Relaxed structures: CuAgInSn

Films of CuAgInSn with (11-20) faces were cut to different thicknesses. Each has the bulk's composition, and bare surfaces. The in-plane lattice was held at the bulk's, and all atoms relaxed.

CuAgInSn (P3m1), relaxed in PBEsol (GPAW):
{"group": "P3m1", "cell": {"a": 4.27, "c": 5.254}, "sites": [["Ag", "1a", 0, 0, 0.8108], ["Cu", "1b", "1/3", "2/3", 0.0121], ["In", "1b", "1/3", "2/3", 0.5193], ["Sn", "1c", "2/3", "1/3", 0.1578]]}

The (11-20) surface of CuAgInSn (P3m1), 4.3 Å film, relaxed in PBEsol (GPAW):
8
Lattice="5.2543 0 0 0 7.3954 0 0 0 15.1329" pbc="T T F"
Sn 4.546 6.106 6.414
Cu 5.187 1.207 6.468
Ag 0.857 3.658 6.527
In 2.545 1.355 6.695
In 2.545 5.053 8.438
Ag 0.857 7.356 8.605
Sn 4.546 2.408 8.718
Cu 5.187 4.905 8.665

The (11-20) surface of CuAgInSn (P3m1), 6.4 Å film, relaxed in PBEsol (GPAW):
12
Lattice="5.2543 0 0 0 7.3954 0 0 0 17.2658" pbc="T T F"
Sn 4.714 6.169 6.301
In 2.409 0.832 6.484
Cu 5.016 1.382 6.487
Ag 1.358 3.34 7.236
Ag 0.654 0.215 8.633
Sn 3.981 2.63 8.633
Cu 5.174 5.038 8.633
In 2.602 5.648 8.633
Ag 1.358 3.34 10.029
In 2.409 0.832 10.782
Cu 5.016 1.382 10.779
Sn 4.714 6.169 10.965

The (11-20) surface of CuAgInSn (P3m1), 8.5 Å film, relaxed in PBEsol (GPAW):
16
Lattice="5.2543 0 0 0 7.3954 0 0 0 19.3987" pbc="T T F"
Sn 0.1 6.309 6.225
Ag 1.036 3.763 6.814
In 1.601 1.158 7.356
In 2.806 5.609 7.682
Sn 4.152 2.711 8.238
Cu 4.367 0.124 8.653
Cu 5.236 5.24 8.878
Ag 1.719 3.435 9.621
Ag 1.719 7.133 9.777
Cu 5.236 1.542 10.52
Cu 4.367 3.822 10.746
Sn 4.152 6.409 11.16
In 2.806 1.911 11.717
In 1.601 4.856 12.043
Ag 1.036 0.066 12.585
Sn 0.1 2.611 13.173
